Computed properties of DyYN2 (P4/mmm)

This crystal was derived from GdYN2 (P4/mmm; itself made from YN by substitution) by replacing Gd by Dy.

Structure relaxed by PBEsol in the program VASP. Also run on that structure: LAK (VASP). Relaxed separately: the machine-learned potential MACE-MPA-0.

Computing times, on virtual CPUs of a shared server
Method | k-points | One run
PBEsol (VASP) | 11×11×8 | 3.6 min on 8 CPUs
LAK (VASP) | 11×11×8 | 21 min on 2 CPUs
MACE-MPA-0 | n/a | under 1 s on 1 CPU
One run is the wall time to compute the 4-atom cell from scratch, at fixed geometry with those k-points, plus any analysis of its bands, orbitals and charges, which differs between methods.

The density of states is a broadened average over interpolated bands, and can be 20% or more from the value at the Fermi level itself. PBEsol: The 4f electrons are frozen in the core as in Lu3+, so there are no 4f levels or moments; without U the 4f levels lie too near the Fermi level. LAK: The 4f electrons are frozen in the core as in Lu3+, so there are no 4f levels or moments; without U the 4f levels lie too near the Fermi level. The Fermi velocity is from interpolated bands, which at times puts it 10 to 20% too low. The spins were started parallel, and another order may lie lower.

Property | Method and value
Formation energy (eV/atom) | PBEsol gives −1.823, MACE-MPA-0 gives −1.756
Spin moment per atom (μB) | PBEsol gives 1.26, LAK gives 1.26
Volume per atom (Å³) | PBEsol gives 14.16, MACE-MPA-0 gives 14.80
Bulk modulus (GPa) | MACE-MPA-0 gives 160
Density of states at E_F (states/eV per atom) | PBEsol gives 1.35, LAK gives 1.14
Mean Fermi velocity (10⁵ m/s) | PBEsol gives 0.7, LAK gives 0.8

It has no band gap in PBEsol, and the states at the Fermi level are mainly Dy f. All-electron LDA in the program FLEUR disagrees on the density of states at E_F, giving 3.15 states/eV per atom.

At 0 K, MACE-MPA-0 finds no imaginary vibration in a supercell of 32 atoms.

The crystal is tetragonal (P4/mmm). Its primitive cell in extended XYZ format, in Å:
4
Lattice="3.422 0 0 0 3.422 0 0 0 4.8364" pbc="T T T"
N 0 0 2.418
N 1.711 1.711 0
Y 1.711 1.711 2.418
Dy 0 0 0